Y2PtAg (Fm-3m)

The starting structure is a calculated one from the Alexandria database (agm002192446).

Method
Our DFT code relaxed the cell in r2SCAN, with our DFT code's soft PAW datasets, plane waves to 500 eV, Gaussian smearing of 0.1 eV. A copy was also relaxed with the hybrid HSE06 (our DFT code).

Computing times, on virtual CPUs of a shared AMD EPYC server
Method | k-points | One run
r2SCAN (our DFT code) | 9×9×9 | 25 s on 1 CPU
r2SCAN+SOC (VASP) | 9×9×9 | not given
HSE06 (our DFT code) | 7×7×7 | 32 s on 4 CPUs
One run is the wall time to compute the 4-atom cell from scratch, at fixed geometry with those k-points, plus any analysis of its bands, orbitals and charges, which differs between methods.

The plasma energy is the unscreened one, from the bands' slopes on the Fermi surface, which was sampled on a fine grid of its own, and not on the k-mesh. It is not the plasmon's energy, which is shifted by transitions between bands. Among metals that have been measured, Drude fits to optical data mostly come within 10% of such values for simple and noble metals. They are up to about 40% lower for transition metals and their compounds, and lower still for strongly correlated ones. Spin-orbit coupling can matter with Pt: in tests on metals with 5d elements, it lowered the plasma energy by 5% typically and 17% at most. The resistivity is only the part that phonons cause in a perfect, ordered crystal, by the Boltzmann equation with harmonic phonons and no thermal expansion. ABINIT's is scaled to our DFT code's PBEsol plasma energy. In tests, half of 74 compounds measured 1.1 to 2 times r2SCAN's value, or 1.2 to 2.1 times PBEsol's, in part from their defects. A quarter measured more, carbides often several times as much, and a few about a third less than was computed. Spin-orbit coupling is left out, and can matter with Pt: in tests with Ta, W, Re, Ir and Pt, leaving it out put the resistivity 4 to 36% low. HSE06 tends to make a metal's bands too wide and its moments too large, so a GGA is often nearer to measurement.

Structure
The crystal is cubic, Fm-3m (No. 225), with a = 7.083 Å. Its sites are Y 8c (1/4, 1/4, 1/4); Ag 4b (0, 0, 1/2); Pt 4a (0, 0, 0).

Stability
At 0 K, r2SCAN finds no imaginary vibration in a supercell of 32 atoms.

Properties
Property | Method and value
Formation energy (eV/atom) | r2SCAN gives −0.836, HSE06 gives −0.853
Volume per atom (Å³) | r2SCAN gives 22.21, HSE06 gives 22.39
Resistivity from phonons at 300 K (mean over directions), in μΩ cm | r2SCAN gives 19.6
Drude plasma energy (mean over directions), in eV | r2SCAN gives 5.26

It has no band gap in r2SCAN. It has none in HSE06 either. In ABINIT, PBEsol gives a resistivity from phonons at 300 K (mean over directions) of 18.9 μΩ cm (while in our DFT code it gives 21.3 μΩ cm).